Relaxed structures: TiNiGeSi

Films of TiNiGeSi with (100) faces were cut to different thicknesses. Each has the bulk's composition, and bare surfaces. Indices refer to the conventional cell of the ordered crystal (Pmn21). The in-plane lattice was held at the bulk's, and all atoms relaxed.

The (100) surface of TiNiGeSi (Pmn21), 7.7 Å film, relaxed in PBEsol (GPAW):
16
Lattice="5.5581 0 0 0 5.0374 0 0 0 18.7595" pbc="T T F"
Ge 4.067 3.131 6.288
Si 0.738 4.463 6.393
Ni 0.558 1.863 6.59
Ti 3.363 0.58 6.698
Ti 2.253 3.244 8.345
Ge 1.571 0.741 8.442
Si 4.74 1.807 8.416
Ni 5.008 4.32 8.433
Ni 0.55 1.801 10.326
Ge 3.987 3.259 10.318
Si 0.818 4.326 10.344
Ti 3.305 0.725 10.415
Ti 2.195 3.099 12.061
Ni 5 4.382 12.169
Si 4.82 1.944 12.366
Ge 1.491 0.612 12.471
